Relaxed structures: TiPdSi2

A uniaxial stress strained TiPdSi2 along [001]. Positive strain is tensile. Indices refer to the conventional cell of the ordered crystal (Pmc21). The atoms and the rest of the lattice relaxed, so that the only stress is the imposed one.

TiPdSi2 (Pmc21), -1.2% uniaxial strain along [001], relaxed in PBEsol (VASP):
{"group": "Pmc2_1", "cell": {"a": 3.749, "b": 4.769, "c": 6.445}, "sites": [["Pd", "2b", 0.5, 0.3762, 0.3229], ["Si", "2a", 0, 0.4081, 0.0502], ["Si", "2b", 0.5, 0.1037, 0.9522], ["Ti", "2a", 0, 0.1071, 0.6747]]}

TiPdSi2 (Pmc21), -2.4% uniaxial strain along [001], relaxed in PBEsol (VASP):
{"group": "Pmc2_1", "cell": {"a": 3.77, "b": 4.782, "c": 6.367}, "sites": [["Pd", "2b", 0.5, 0.3753, 0.323], ["Si", "2a", 0, 0.4082, 0.0504], ["Si", "2b", 0.5, 0.1044, 0.9524], ["Ti", "2a", 0, 0.1069, 0.6742]]}

TiPdSi2 (Pmc21), -3.6% uniaxial strain along [001], relaxed in PBEsol (VASP):
{"group": "Pmc2_1", "cell": {"a": 3.79, "b": 4.796, "c": 6.289}, "sites": [["Pd", "2b", 0.5, 0.3748, 0.3233], ["Si", "2a", 0, 0.4082, 0.0507], ["Si", "2b", 0.5, 0.1049, 0.9523], ["Ti", "2a", 0, 0.1064, 0.6737]]}

TiPdSi2 (Pmc21), -3.6% uniaxial strain along [001], other dimensions held, relaxed in PBEsol (VASP):
{"group": "Pmc2_1", "cell": {"a": 3.729, "b": 4.758, "c": 6.289}, "sites": [["Pd", "2b", 0.5, 0.3756, 0.3236], ["Si", "2a", 0, 0.4074, 0.0501], ["Si", "2b", 0.5, 0.1035, 0.9523], ["Ti", "2a", 0, 0.1082, 0.674]]}
